Relaxed structures from a DFT study of interstitial N in Sb2Te3 (R-3m)

They can include metastable forms and reference structures, such as a clean host or a free molecule. Learned potentials proposed many of the starting structures, and made any amorphous part.

A periodic cell (NSb20Te30, charge -3), relaxed in r2SCAN+rVV10:
51
Lattice="10.7161 -3.7122 0 -4.2864 2.4748 -10.3073 0 14.8487 0" pbc="T T T"
Sb -2.146 8.526 -8.483
Sb 6.464 1.162 -8.374
Sb 2.217 1.31 -8.449
Sb -0.025 4.866 -8.387
Sb 4.319 5.057 -8.359
Sb 4.128 12.398 -8.386
Sb 2.193 8.689 -8.284
Sb 6.837 8.977 -7.986
Sb -0.372 12.637 -7.927
Sb -2.087 15.673 -7.875
N -2.127 13.649 -7.363
Te 4.259 0.074 -6.695
Te 6.403 3.701 -6.707
Te 2.148 3.762 -6.705
Te -0.024 7.351 -6.736
Te -2.169 3.835 -6.604
Te 4.217 7.424 -6.596
Te -2.149 10.728 -6.574
Te 2.152 11.127 -6.594
Te 6.095 11.452 -6.458
Te 0.363 15.099 -6.377
Te 2.159 6.105 -3.756
Te 4.33 9.79 -3.756
Te 2.159 13.52 -3.766
Te 6.451 -1.211 -3.701
Te -0.014 2.492 -3.674
Te 4.303 2.451 -3.721
Te 8.584 2.508 -3.67
Te 6.439 6.189 -3.665
Te 0.026 9.873 -3.743
Te 8.556 9.911 -3.724
Sb 2.121 1.204 -2.087
Sb 4.295 12.366 -2.075
Sb 8.578 4.917 -1.982
Sb 0.035 5.016 -1.996
Sb 4.269 5.004 -1.971
Sb 2.191 8.681 -2.039
Sb -0.016 12.336 -2.014
Sb 8.58 -2.526 -1.876
Sb 6.361 1.208 -1.947
Sb 6.481 8.656 -1.943
Te 2.126 11.059 -0.28
Te 4.227 -0.079 -0.087
Te 2.142 3.619 -0.102
Te 8.598 0.052 -0.024
Te 6.425 3.742 -0.025
Te 8.589 7.437 0.001
Te 0.032 7.459 -0.032
Te 4.28 7.451 -0.044
Te 6.345 11.156 -0.041
Te 0.009 14.787 -0.043

A periodic cell (NSb20Te30, charge -1), relaxed in r2SCAN+rVV10:
51
Lattice="10.7161 -3.7122 0 -4.2864 2.4748 -10.3073 0 14.8487 0" pbc="T T T"
Te -2.146 6.213 -10.303
Te 2.16 6.23 -10.298
Te 0.003 9.959 -10.3
Sb 1.999 1.099 -8.495
Sb 0.032 4.936 -8.379
Sb 4.251 4.925 -8.372
Sb -2.125 8.687 -8.385
Sb 2.124 8.718 -8.333
Sb 6.386 8.718 -8.31
Sb -0.111 12.382 -8.345
Sb 3.949 12.751 -8.342
Sb -2.269 16.056 -8.334
Sb 6.508 1.245 -8.095
N 3.293 -0.262 -7.604
Te 2.164 3.613 -6.702
Te 0.005 7.452 -6.66
Te 6.395 11.114 -6.67
Te -0.129 14.923 -6.686
Te -2.06 3.758 -6.572
Te 6.459 3.784 -6.646
Te 4.247 7.463 -6.636
Te -2.186 11.162 -6.631
Te 2.04 11.213 -6.642
Te 4.689 0.055 -6.136
Te 4.267 9.901 -3.779
Te 8.594 9.89 -3.758
Te 2.104 13.659 -3.797
Te 6.487 -1.214 -3.701
Te -0.035 2.5 -3.729
Te 8.573 2.514 -3.679
Te 6.457 6.145 -3.716
Te 2.146 6.18 -3.69
Te 0.008 9.922 -3.687
Te 4.282 2.577 -3.608
Sb 6.428 8.637 -2.098
Sb 4.191 12.424 -2.145
Sb 8.612 -2.451 -1.997
Sb 2.096 1.264 -1.956
Sb -0.067 4.985 -2.002
Sb 2.103 8.692 -1.999
Sb -0.066 12.44 -1.989
Sb 6.43 1.258 -1.921
Sb 4.21 4.967 -1.941
Sb 8.571 5.023 -1.949
Te 6.31 11.111 -0.203
Te 4.166 0.048 -0.112
Te 10.666 -3.643 -0.039
Te 8.563 -0.016 -0.01
Te 0.004 7.432 -0.037
Te 8.559 7.502 -0.043
Te 2.112 11.187 -0.043

A periodic cell (NSb20Te30, charge -1), relaxed in r2SCAN+rVV10:
51
Lattice="10.7161 -3.7122 0 -4.2864 2.4748 -10.3073 0 14.8487 0" pbc="T T T"
Te 6.408 -1.225 -10.297
Te 4.324 2.481 -10.27
Te 2.11 13.608 -10.258
Te -2.118 6.203 -10.212
Te 2.196 6.188 -10.209
Te 0.003 9.757 -10.154
Te 4.377 9.829 -10.224
Te -4.205 9.889 -10.22
Sb -0.088 12.381 -8.358
Sb 4.246 12.383 -8.365
Sb -2.173 16.052 -8.355
Sb 2.151 1.196 -8.271
Sb 6.484 1.197 -8.307
Sb 0.068 4.902 -8.315
Sb 4.368 4.938 -8.325
Sb 6.502 8.689 -8.335
Sb -2.153 8.638 -8.175
Sb 2.221 8.568 -8.163
Te 4.28 -0.027 -6.624
Te -2.129 3.682 -6.634
Te 2.145 3.682 -6.591
Te 2.08 11.206 -6.602
Te 6.465 11.209 -6.616
Te -0.06 14.847 -6.631
Te 6.411 3.684 -6.528
Te 0.026 7.383 -6.532
Te 4.352 7.445 -6.547
Te -2.152 11.17 -6.545
Te 4.027 10.218 -4.23
Te 6.481 -1.144 -3.677
Te 2.251 6.11 -3.651
Te -0.059 9.877 -3.7
Te 2.061 13.743 -3.682
Te 4.341 2.411 -3.636
Te 8.652 2.429 -3.618
Te 0.007 2.472 -3.603
Te 6.485 6.108 -3.633
Te 8.449 9.866 -3.642
N 4.537 9.064 -2.592
Sb 4.209 12.459 -2.287
Sb 8.536 -2.508 -1.966
Sb 4.349 4.861 -2.01
Sb 8.663 4.941 -2.011
Sb 2.625 8.577 -1.96
Sb -0.116 12.277 -2.014
Sb 2.133 1.268 -1.86
Sb 0.049 4.958 -1.872
Sb 6.474 1.252 -1.845
Sb 6.363 8.529 -1.774
Te 4.314 -0.031 -0.037
Te 2.151 11.132 -0.01

A periodic cell (NSb20Te30, charge -1), relaxed in r2SCAN+rVV10:
51
Lattice="10.7161 -3.7122 0 -4.2864 2.4748 -10.3073 0 14.8487 0" pbc="T T T"
Te 6.35 -1.196 -10.294
Te -2.237 6.19 -10.272
Te -0.029 9.891 -10.271
Te 4.261 9.875 -10.262
Te -2.138 13.645 -10.274
Te 2.165 13.655 -10.264
N 4.282 2.422 -8.797
Sb 6.427 8.615 -8.358
Sb -2.121 8.685 -8.366
Sb 4.264 12.319 -8.367
Sb -0.146 4.938 -8.315
Sb 2.161 8.578 -8.32
Sb 0.025 12.422 -8.314
Sb -2.133 16.095 -8.215
Sb 2.372 1.397 -8.145
Sb 6.165 1.38 -8.108
Sb 4.262 4.673 -8.148
Te -0.049 7.431 -6.631
Te 4.287 7.424 -6.634
Te -2.155 11.12 -6.646
Te 2.117 11.104 -6.638
Te 6.394 11.091 -6.645
Te -0.044 14.857 -6.571
Te -2.167 3.731 -6.515
Te 2.025 3.835 -6.46
Te 4.206 -0.058 -6.442
Te 6.429 3.779 -6.43
Te -0.009 2.367 -3.779
Te 8.574 9.71 -3.751
Te 6.402 -1.287 -3.746
Te 8.564 2.449 -3.696
Te 4.11 2.507 -3.745
Te 2.211 6.3 -3.71
Te 6.401 6.192 -3.59
Te -0.006 9.881 -3.622
Te 4.301 9.909 -3.625
Te 2.113 13.583 -3.619
Sb 8.597 -2.626 -2.133
Sb 6.213 1.29 -2.061
Sb 0.08 5.009 -2.097
Sb 8.524 4.907 -1.978
Sb 4.276 12.39 -1.979
Sb 2.099 1.243 -1.929
Sb 4.229 4.964 -1.904
Sb 2.101 8.687 -1.896
Sb 6.415 8.715 -1.916
Sb -0.025 12.377 -1.907
Te 8.494 -0.016 -0.558
Te 4.254 0.026 -0.011
Te 10.691 3.637 -0.036
Te 6.385 3.654 -0.026

A periodic cell (NSb38Te57, charge -3), relaxed in r2SCAN+rVV10:
96
Lattice="-4.2864 9.8991 -10.3073 -15.0026 3.7122 0 -4.2864 12.3739 10.3073" pbc="T T T"
Sb -12.905 12.328 -8.397
Sb -8.566 12.317 -8.423
Sb -17.161 12.369 -8.4
Te -4.3 7.417 -6.725
Te -15.001 11.127 -6.703
Te -10.715 11.126 -6.716
Te -6.436 11.112 -6.719
Te -17.157 14.819 -6.728
Te -12.891 14.777 -6.717
Te -8.576 14.77 -6.714
Te -10.691 6.207 -3.652
Te -6.422 6.157 -3.671
Te -8.597 9.892 -3.704
Te -4.287 9.904 -3.683
Te -10.777 13.625 -3.686
Te -6.441 13.622 -3.682
Te -17.187 17.31 -3.681
Te -12.897 17.266 -3.667
Te -12.846 9.908 -3.639
Te -17.149 9.958 -3.61
Te -15.022 13.598 -3.637
Te -8.537 17.27 -3.629
Sb -12.838 19.755 -2.087
Sb -12.825 4.965 -1.992
Sb -14.981 8.693 -1.956
Sb -10.672 8.687 -1.954
Sb -6.402 8.727 -2.002
Sb -8.541 12.373 -2.006
Sb -19.309 16.068 -1.976
Sb -15.097 16.055 -1.972
Sb -8.572 19.789 -2.008
Sb -8.53 5.055 -1.92
Sb -4.296 5.082 -1.871
Sb -17.099 12.389 -1.941
Sb -12.766 12.353 -1.91
Sb -10.686 16.022 -1.909
Sb -6.424 16.076 -1.938
Sb -17.237 19.728 -1.899
Te -6.466 11.132 -0.231
Te -6.427 3.644 -0.067
Te -10.691 18.554 -0.061
Te -12.837 22.25 -0.085
Te -10.721 3.702 -0.041
Te -2.142 3.712 -0.034
Te -12.852 7.423 -0.032
Te -8.555 7.463 -0.01
Te -4.335 7.504 0.017
Te -15.022 11.148 0.004
Te -10.678 11.121 -0.015
Te -8.557 14.78 -0.009
Te -17.205 14.861 0.01
Te -12.903 14.859 -0.045
Te -19.322 18.515 0.012
Te -14.955 18.577 -0.046
Te -21.431 22.248 -0.019
Te -17.131 22.238 -0.036
Sb -6.433 6.047 1.883
Sb -15.013 6.179 1.908
Sb -10.828 13.658 1.886
Sb -12.867 17.329 1.899
Sb -8.53 17.263 1.944
Sb -17.066 17.361 1.858
Sb -15.017 21.032 1.897
Sb -10.718 21.004 1.885
Sb -10.706 6.237 1.952
Sb -17.178 9.95 1.964
Sb -12.81 9.865 1.983
Sb -15.136 13.569 1.982
Sb -19.359 20.969 1.972
Sb -8.172 10.131 2.446
Sb -4.7 10.132 2.418
Sb -6.448 13.142 2.435
N -6.432 11.13 3.005
Te -15.039 8.636 3.579
Te -12.906 12.379 3.591
Te -14.963 16.109 3.599
Te -10.743 16.102 3.596
Te -17.09 19.826 3.6
Te -12.836 19.789 3.593
Te -10.817 8.583 3.696
Te -17.09 12.309 3.728
Te -6.431 16.172 3.708
Te -6.411 8.198 3.866
Te -8.956 12.605 3.89
Te -18.895 16.318 3.868
Te -10.771 11.06 6.619
Te -6.405 11.12 6.572
Te -12.869 14.845 6.639
Te -19.271 18.63 6.648
Te -14.998 11.085 6.686
Te -17.087 14.831 6.651
Te -8.562 14.927 6.673
Sb -10.71 13.566 8.225
Sb -14.944 13.619 8.335
Sb -6.454 13.642 8.303
Te -19.282 16.075 10.251

A periodic cell (NSb38Te57, charge -1), relaxed in r2SCAN+rVV10:
96
Lattice="-4.2864 9.8991 -10.3073 -15.0026 3.7122 0 -4.2864 12.3739 10.3073" pbc="T T T"
Te -4.302 9.941 -10.249
Sb -17.2 12.331 -8.323
Sb -12.899 12.38 -8.317
Sb -8.599 12.393 -8.236
Te -4.299 7.388 -6.655
Te -12.945 14.94 -6.712
Te -15.009 11.142 -6.638
Te -6.449 11.137 -6.601
Te -10.741 11.162 -6.599
Te -17.147 14.863 -6.638
Te -8.547 14.937 -6.618
Te -10.525 14.003 -4.223
Te -17.171 9.927 -3.653
Te -8.663 9.855 -3.657
Te -4.296 9.923 -3.681
Te -12.874 17.463 -3.676
Te -8.479 17.476 -3.693
Te -10.742 6.123 -3.65
Te -6.44 6.197 -3.625
Te -12.916 9.824 -3.645
Te -14.842 13.615 -3.618
Te -6.373 13.632 -3.649
Te -17.067 17.341 -3.63
N -10.976 12.741 -2.666
Sb -10.637 16.203 -2.304
Sb -19.314 16.134 -2.063
Sb -10.772 8.546 -2
Sb -15.039 8.621 -1.967
Sb -6.491 8.71 -1.999
Sb -17.116 12.409 -2.003
Sb -6.398 15.997 -1.974
Sb -17.114 19.819 -1.969
Sb -12.88 4.952 -1.908
Sb -8.557 4.956 -1.914
Sb -4.279 4.983 -1.929
Sb -9.099 12.292 -1.915
Sb -14.927 16.068 -1.932
Sb -12.841 19.87 -1.888
Sb -8.55 19.86 -1.897
Sb -12.801 12.224 -1.829
Te -10.73 3.727 0.019
Te -6.428 3.739 0.034
Te -2.177 3.712 0.025
Te -12.929 7.446 -0.008
Te -8.571 7.44 -0.003
Te -4.298 7.482 -0.042
Te -6.487 11.172 -0.021
Te -12.796 14.837 0.005
Te -17.116 14.875 -0.016
Te -8.614 14.856 -0.027
Te -19.286 18.575 -0.015
Te -14.987 18.579 0.026
Te -10.711 18.567 0.005
Te -21.429 22.281 0.036
Te -17.14 22.297 0.035
Te -10.711 10.983 0.136
Te -15.073 11.094 0.053
Te -12.872 22.317 0.067
Sb -10.796 6.193 1.93
Sb -4.328 9.946 1.922
Sb -17.161 9.994 1.886
Sb -15.016 13.649 1.867
Sb -6.501 13.607 1.86
Sb -12.881 17.264 1.941
Sb -8.593 17.252 1.938
Sb -15.063 6.176 2.049
Sb -6.458 6.205 1.959
Sb -8.529 9.886 2.009
Sb -10.741 13.558 1.996
Sb -17.174 17.304 1.975
Sb -19.327 21.027 1.973
Sb -15.029 21.008 1.994
Sb -10.757 20.956 1.967
Sb -12.959 9.851 2.125
Te -17.149 12.437 3.6
Te -19.317 16.108 3.611
Te -15.006 16.075 3.632
Te -10.713 16.054 3.645
Te -6.439 16.075 3.632
Te -12.865 19.751 3.647
Te -15.063 8.694 3.738
Te -10.715 8.66 3.672
Te -6.361 8.665 3.675
Te -12.872 12.387 3.668
Te -8.532 12.374 3.663
Te -17.161 19.783 3.664
Te -14.982 11.169 6.691
Te -10.688 11.185 6.691
Te -6.414 11.172 6.709
Te -17.141 14.864 6.7
Te -12.853 14.859 6.697
Te -8.577 14.868 6.688
Te -19.323 18.541 6.669
Sb -14.994 13.609 8.375
Sb -10.712 13.64 8.385
Sb -6.446 13.651 8.387

A periodic cell (NSb38Te57, charge -3), relaxed in r2SCAN+rVV10:
96
Lattice="-4.2864 9.8991 -10.3073 -15.0026 3.7122 0 -4.2864 12.3739 10.3073" pbc="T T T"
Sb -12.892 12.337 -8.368
Sb -8.558 12.325 -8.398
Sb -17.155 12.383 -8.367
Te -4.303 7.418 -6.679
Te -15.007 11.137 -6.663
Te -10.718 11.128 -6.674
Te -6.434 11.115 -6.675
Te -17.159 14.839 -6.671
Te -12.888 14.797 -6.669
Te -8.585 14.779 -6.672
Te -10.687 6.203 -3.694
Te -6.418 6.154 -3.716
Te -12.845 9.91 -3.684
Te -8.584 9.892 -3.744
Te -4.28 9.899 -3.726
Te -17.151 9.957 -3.655
Te -15.027 13.602 -3.673
Te -10.772 13.614 -3.72
Te -6.438 13.615 -3.73
Te -17.183 17.303 -3.706
Te -12.91 17.252 -3.681
Te -8.531 17.272 -3.67
Sb -12.855 19.745 -2.102
Sb -12.838 4.958 -2.017
Sb -14.995 8.694 -1.981
Sb -10.684 8.683 -1.982
Sb -6.415 8.712 -2.025
Sb -17.121 12.392 -1.961
Sb -8.549 12.364 -2.024
Sb -15.105 16.045 -1.984
Sb -19.317 16.062 -2.007
Sb -6.427 16.058 -1.962
Sb -8.577 19.783 -2.022
Sb -8.541 5.039 -1.945
Sb -4.307 5.061 -1.908
Sb -12.786 12.35 -1.933
Sb -10.697 16.013 -1.935
Sb -17.238 19.718 -1.921
Te -6.474 11.123 -0.258
Te -6.43 3.654 -0.059
Te -10.689 18.556 -0.061
Te -12.834 22.253 -0.078
Te -10.718 3.707 -0.038
Te -2.142 3.714 -0.031
Te -12.852 7.423 -0.029
Te -8.559 7.45 -0.027
Te -4.33 7.478 0.006
Te -10.688 11.13 -0.023
Te -15.024 11.152 0.007
Te -8.566 14.791 -0.017
Te -17.234 14.863 0.021
Te -12.909 14.858 -0.038
Te -19.328 18.495 0.022
Te -14.953 18.577 -0.047
Te -21.426 22.247 -0.017
Te -17.137 22.238 -0.032
Sb -6.425 6.075 1.913
Sb -15.001 6.189 1.939
Sb -10.814 13.654 1.924
Sb -12.849 17.334 1.925
Sb -17.062 17.361 1.898
Sb -15.005 21.037 1.917
Sb -10.709 21.012 1.911
Sb -10.694 6.247 1.983
Sb -17.161 9.95 1.995
Sb -12.79 9.877 2.007
Sb -15.109 13.578 2.003
Sb -8.52 17.273 1.97
Sb -19.343 20.978 1.991
Sb -8.168 10.131 2.405
Sb -4.688 10.127 2.41
Sb -6.442 13.153 2.42
N -6.427 11.135 2.967
Te -15.02 8.64 3.636
Te -12.905 12.378 3.647
Te -14.953 16.11 3.644
Te -10.742 16.097 3.643
Te -17.098 19.832 3.644
Te -12.846 19.794 3.636
Te -10.788 8.611 3.731
Te -6.433 16.178 3.743
Te -17.087 12.317 3.756
Te -6.434 8.235 3.892
Te -8.941 12.57 3.9
Te -18.924 16.304 3.896
Te -6.397 11.127 6.542
Te -14.99 11.081 6.643
Te -10.777 11.059 6.606
Te -17.085 14.822 6.607
Te -12.857 14.84 6.599
Te -8.56 14.911 6.627
Te -19.277 18.633 6.614
Sb -10.722 13.568 8.223
Sb -14.954 13.613 8.309
Sb -6.462 13.635 8.287
Te -19.278 16.075 10.258

A periodic cell (NSb38Te57, charge -1), relaxed in r2SCAN+rVV10:
96
Lattice="-4.2864 9.8991 -10.3073 -15.0026 3.7122 0 -4.2864 12.3739 10.3073" pbc="T T T"
Te -4.303 9.933 -10.254
Sb -17.182 12.342 -8.309
Sb -12.882 12.386 -8.293
Sb -8.587 12.397 -8.238
Te -12.924 14.929 -6.656
Te -4.305 7.399 -6.621
Te -15.017 11.143 -6.597
Te -6.461 11.15 -6.564
Te -10.752 11.167 -6.56
Te -17.155 14.866 -6.598
Te -10.48 13.987 -4.19
Te -10.743 6.126 -3.682
Te -6.439 6.193 -3.665
Te -12.923 9.831 -3.68
Te -17.158 9.919 -3.684
Te -8.656 9.852 -3.689
Te -4.283 9.916 -3.709
Te -14.866 13.623 -3.674
Te -6.394 13.619 -3.681
Te -17.095 17.337 -3.672
Te -12.864 17.452 -3.722
Te -8.483 17.455 -3.74
N -10.93 12.714 -2.651
Sb -10.648 16.193 -2.303
Sb -19.324 16.125 -2.074
Sb -4.291 4.976 -1.953
Sb -15.042 8.629 -1.967
Sb -10.789 8.554 -2.014
Sb -6.487 8.698 -2.015
Sb -17.113 12.396 -2.004
Sb -6.412 16 -1.996
Sb -14.947 16.066 -1.965
Sb -17.129 19.808 -1.987
Sb -12.883 4.944 -1.925
Sb -8.568 4.948 -1.939
Sb -12.788 12.235 -1.886
Sb -9.051 12.266 -1.908
Sb -8.561 19.849 -1.931
Sb -12.847 19.855 -1.915
Te -10.731 3.726 0.02
Te -6.434 3.738 0.025
Te -2.179 3.729 0.035
Te -12.93 7.439 0.002
Te -8.589 7.451 -0.025
Te -4.281 7.473 -0.033
Te -6.467 11.16 -0.007
Te -12.806 14.834 -0.015
Te -17.108 14.874 -0.011
Te -8.607 14.851 -0.01
Te -19.289 18.579 -0.015
Te -14.993 18.583 0.025
Te -10.712 18.574 0.013
Te -21.432 22.284 0.037
Te -17.144 22.292 0.033
Te -10.761 10.995 0.14
Te -15.067 11.103 0.072
Te -12.875 22.308 0.057
Sb -17.14 10.005 1.915
Sb -4.308 9.953 1.949
Sb -14.996 13.643 1.893
Sb -6.483 13.619 1.89
Sb -10.77 6.194 1.968
Sb -6.455 6.224 1.951
Sb -8.541 9.896 2.019
Sb -10.736 13.569 2.011
Sb -17.158 17.315 2
Sb -12.867 17.272 1.956
Sb -8.582 17.262 1.963
Sb -19.314 21.034 1.996
Sb -15.017 21.021 2.016
Sb -10.743 20.969 1.987
Sb -15.053 6.185 2.06
Sb -12.959 9.859 2.135
Te -4.304 5.051 3.626
Te -17.137 12.431 3.64
Te -10.726 8.667 3.712
Te -6.387 8.687 3.696
Te -12.88 12.385 3.713
Te -8.547 12.378 3.69
Te -19.309 16.108 3.659
Te -15.003 16.078 3.67
Te -10.722 16.058 3.686
Te -6.444 16.076 3.675
Te -17.165 19.786 3.703
Te -12.866 19.757 3.687
Te -15.073 8.688 3.767
Te -14.985 11.156 6.641
Te -8.577 14.866 6.65
Te -19.321 18.551 6.648
Te -10.693 11.169 6.652
Te -6.416 11.175 6.67
Te -17.143 14.86 6.655
Te -12.854 14.858 6.653
Sb -15.004 13.601 8.349
Sb -10.722 13.629 8.359
Sb -6.456 13.647 8.369

A periodic cell (NSb20Te30, charge -1), relaxed in r2SCAN+rVV10:
51
Lattice="10.7161 -3.7122 0 -4.2864 2.4748 -10.3073 0 14.8487 0" pbc="T T T"
Te 0.012 9.882 -10.292
Te 2.205 13.615 -10.27
Te -0.002 2.464 -10.24
Te 4.282 9.909 -10.241
Te -2.102 13.617 -10.231
Te 6.483 13.337 -9.835
Sb 4.297 4.879 -8.381
Sb -2.178 8.589 -8.354
Sb 2.169 1.233 -8.35
Sb -0.01 4.921 -8.307
Sb 2.158 8.586 -8.325
Sb 6.464 8.687 -8.266
Sb 0.046 12.313 -8.347
Sb 6.404 1.144 -8.231
Sb -1.876 16.041 -8.182
Sb 4.152 12.346 -8.136
Te 2.142 3.753 -6.638
Te 6.396 3.777 -6.601
Te -0.051 7.422 -6.628
Te 4.268 7.37 -6.646
Te -2.158 11.09 -6.646
Te 6.411 11.135 -6.559
Te 4.243 0.067 -6.487
Te -2.135 3.752 -6.529
Te 2.048 11.016 -6.539
Te 0.151 14.8 -6.508
Te 0.014 2.563 -3.915
Te 6.318 -1.216 -3.826
Te 4.327 2.519 -3.758
Te 8.583 2.509 -3.665
Te 8.596 9.802 -3.721
Te 2.144 13.504 -3.73
Te 2.14 6.234 -3.644
Te 6.434 6.213 -3.613
Te -0.011 9.9 -3.569
Te 4.334 9.892 -3.616
Sb 8.773 -2.47 -2.112
Sb 1.791 1.237 -2.07
Sb 6.371 1.224 -2.137
Sb 4.265 4.885 -2.005
Sb -0.009 5.008 -1.973
Sb 0.011 12.353 -2.05
Sb 4.354 12.418 -1.999
Sb 8.512 4.975 -1.859
Sb 6.452 8.657 -1.894
Sb 2.205 8.687 -1.847
N -0.083 0.736 -1.289
Te 8.588 -0.059 -0.005
Te 2.097 3.669 -0.002
Te 6.381 3.682 0
Te -0.004 7.423 -0.011

A periodic cell (NSb20Te30, charge -1), relaxed in HSE06:
51
Lattice="10.7161 -3.7122 0 -4.2864 2.4748 -10.3073 0 14.8487 0" pbc="T T T"
Te 6.409 -1.212 -10.291
Te 4.318 2.498 -10.273
Te -2.135 13.603 -10.302
Te 2.124 13.59 -10.253
Te -2.13 6.203 -10.214
Te 2.199 6.181 -10.198
Te -0.001 9.766 -10.158
Te 4.381 9.837 -10.224
Te -4.205 9.878 -10.213
Sb 6.514 8.695 -8.368
Sb -0.085 12.371 -8.355
Sb 4.236 12.39 -8.381
Sb 2.153 1.198 -8.277
Sb 6.496 1.194 -8.322
Sb 0.077 4.889 -8.334
Sb 4.384 4.936 -8.347
Sb -2.172 16.039 -8.343
Sb -2.162 8.636 -8.185
Sb 2.223 8.55 -8.151
Te 4.273 -0.017 -6.657
Te -2.14 3.689 -6.662
Te 6.466 11.195 -6.656
Te -0.047 14.848 -6.666
Te 2.144 3.679 -6.635
Te 6.413 3.689 -6.564
Te 0.027 7.384 -6.573
Te 4.349 7.458 -6.587
Te -2.155 11.167 -6.57
Te 2.097 11.195 -6.637
Te 4.023 10.254 -4.184
Te 6.479 -1.137 -3.655
Te -0.079 9.911 -3.677
Te 2.067 13.747 -3.666
Te 4.337 2.412 -3.603
Te 8.659 2.442 -3.587
Te -0.003 2.472 -3.565
Te 2.27 6.091 -3.607
Te 6.488 6.08 -3.602
Te 8.463 9.872 -3.598
N 4.53 9.054 -2.603
Sb 4.206 12.486 -2.303
Sb 8.534 -2.512 -1.953
Sb 4.35 4.843 -2.002
Sb 8.668 4.943 -2.015
Sb -0.138 12.261 -1.988
Sb 2.124 1.268 -1.852
Sb 0.039 4.951 -1.863
Sb 2.661 8.548 -1.921
Sb 6.461 1.254 -1.829
Sb 6.335 8.53 -1.784
Te 4.31 -0.001 -0.028

A periodic cell (NSb20Te30, charge -3), relaxed in HSE06:
51
Lattice="10.7161 -3.7122 0 -4.2864 2.4748 -10.3073 0 14.8487 0" pbc="T T T"
Sb 2.232 1.311 -8.459
Sb -2.141 8.527 -8.483
Sb 6.466 1.163 -8.376
Sb -0.021 4.877 -8.388
Sb 4.311 5.055 -8.371
Sb 4.131 12.387 -8.394
Sb 2.207 8.678 -8.286
Sb 6.867 8.983 -8.002
Sb -0.376 12.644 -7.936
Sb -2.081 15.654 -7.887
N -2.121 13.648 -7.38
Te 6.399 3.705 -6.755
Te -0.019 7.357 -6.77
Te 4.253 0.066 -6.723
Te 2.139 3.746 -6.74
Te -2.162 3.851 -6.638
Te 4.192 7.403 -6.619
Te -2.13 10.731 -6.588
Te 2.186 11.119 -6.619
Te 6.099 11.438 -6.492
Te 0.366 15.083 -6.408
Te 6.44 -1.226 -3.676
Te 4.293 2.442 -3.676
Te -0.012 2.477 -3.65
Te 2.166 6.101 -3.725
Te 4.324 9.806 -3.731
Te 0.02 9.89 -3.709
Te 8.54 9.905 -3.655
Te 2.152 13.53 -3.739
Te 8.59 2.507 -3.635
Te 6.439 6.191 -3.624
Sb 2.109 1.216 -2.08
Sb 4.294 12.38 -2.073
Sb 8.573 4.91 -1.977
Sb 0.038 5.023 -1.995
Sb 4.262 5.021 -1.95
Sb 2.195 8.695 -2.031
Sb -0.015 12.342 -2.004
Sb 8.584 -2.529 -1.853
Sb 6.34 1.189 -1.937
Sb 6.469 8.662 -1.929
Te 2.124 11.073 -0.286
Te 4.238 -0.07 -0.093
Te 2.142 3.62 -0.102
Te 6.349 11.161 -0.052
Te 8.597 0.036 -0.034
Te 6.431 3.739 -0.034
Te 4.267 7.446 -0.048
Te 0.03 7.452 -0.031
Te 8.583 7.452 -0.006
Te -0.002 14.8 -0.049

A periodic cell (NSb20Te30, charge -1), relaxed in DD-RSH-CAM:
51
Lattice="10.7161 -3.7122 0 -4.2864 2.4748 -10.3073 0 14.8487 0" pbc="T T T"
Te 6.409 -1.221 -10.294
Te 4.32 2.488 -10.273
Te 2.123 13.603 -10.252
Te -2.123 6.205 -10.216
Te 2.198 6.184 -10.203
Te 0.001 9.76 -10.156
Te 4.377 9.831 -10.221
Te -4.203 9.882 -10.218
Sb -0.088 12.373 -8.357
Sb 4.242 12.387 -8.367
Sb 2.154 1.199 -8.27
Sb 6.49 1.201 -8.309
Sb 0.067 4.896 -8.316
Sb 4.376 4.936 -8.329
Sb 6.516 8.686 -8.343
Sb -2.172 16.044 -8.348
Sb -2.155 8.641 -8.18
Sb 2.218 8.563 -8.163
Te 4.283 -0.025 -6.635
Te -2.137 3.68 -6.64
Te 2.147 3.686 -6.604
Te 0.018 7.385 -6.555
Te 4.354 7.455 -6.571
Te 2.085 11.195 -6.606
Te 6.45 11.204 -6.629
Te -0.053 14.847 -6.647
Te 6.408 3.689 -6.535
Te -2.151 11.163 -6.535
Te 4.021 10.226 -4.213
Te 6.479 -1.137 -3.677
Te -0.054 9.89 -3.712
Te 2.062 13.737 -3.679
Te 4.345 2.415 -3.629
Te 8.652 2.437 -3.61
Te 0.008 2.473 -3.59
Te 2.252 6.102 -3.633
Te 6.499 6.088 -3.622
Te 8.456 9.862 -3.624
N 4.53 9.063 -2.596
Sb 4.209 12.467 -2.284
Sb 8.532 -2.505 -1.966
Sb 4.348 4.861 -2.006
Sb 8.674 4.943 -2.012
Sb 2.632 8.576 -1.953
Sb -0.122 12.27 -2.006
Sb 2.134 1.268 -1.861
Sb 0.04 4.958 -1.871
Sb 6.466 1.252 -1.842
Sb 6.345 8.531 -1.785
Te 4.31 -0.019 -0.031
Te 2.147 11.131 -0.002
